TiMo2Ni9 (R3m)

The starting structure is that of V2WCo9 (R3m), with W replaced by Mo and Co replaced by Ni and V replaced by equal parts of Ti and Mo in one ordered arrangement.

Method
Quantum ESPRESSO relaxed the cell in PBEsol, with GBRV 1.5 ultrasoft PBEsol pseudopotentials, cutoffs of 50 Ry for the orbitals and 400 Ry for the density, and Gaussian smearing of 0.1 eV. That geometry also served for SCAN (VASP). A copy was also relaxed with the machine-learned potential PET-OMat-S.

Computing times, on virtual CPUs of a shared server
Method | k-points | One run
PBEsol (Quantum ESPRESSO) | 7×7×7 | 8.8 min on 8 CPUs
SCAN (VASP) | 7×7×7 | not given
PET-OMat-S | n/a | under 1 s on 1 CPU
One run is the wall time to compute the 12-atom cell from scratch, at fixed geometry with those k-points, plus any analysis of its bands, orbitals and charges, which differs between methods.

The density of states is a broadened average over interpolated bands, and can be 20% or more from the value at the Fermi level itself. The properties listed below are for a state with no moment on Ni. The k-mesh alone can make changes of about 3% in the density of states, so its trend here is hardly resolved.

Structure
The crystal is trigonal (R3m). Its primitive cell in extended XYZ format, in Å:
12
Lattice="0 -2.5078 -4.3436 0 -5.0155 0 -6.2913 2.5078 1.4479" pbc="T T T"
Ti -4.099 0 0
Ni -4.23 -2.508 -0.012
Ni -4.23 -1.264 -2.166
Ni -4.23 -3.751 -2.166
Ni -2.061 -2.508 -2.865
Ni -2.061 -3.735 -0.739
Ni -2.061 -1.281 -0.739
Ni -0.003 -6.265 -2.175
Ni -0.003 -3.766 -2.175
Ni -0.003 -5.016 -4.338
Mo -6.289 -5.016 -2.896
Mo -2.185 -5.016 -2.896

Properties
Property | Method and value
Formation energy (eV/atom) | PBEsol gives −0.185, PET-OMat-S gives −0.162
Volume per atom (Å³) | PBEsol gives 11.42, PET-OMat-S gives 11.81
Bulk modulus (GPa) | PET-OMat-S gives 209
Density of states within 0.4 eV of E_F (states/eV per atom) | PBEsol gives 0.87, SCAN gives 0.80

It has no band gap in PBEsol, and the states at the Fermi level are mainly Ni d and Mo d.

Stability
At 0 K, PET-OMat-S finds no imaginary vibration in a supercell of 48 atoms.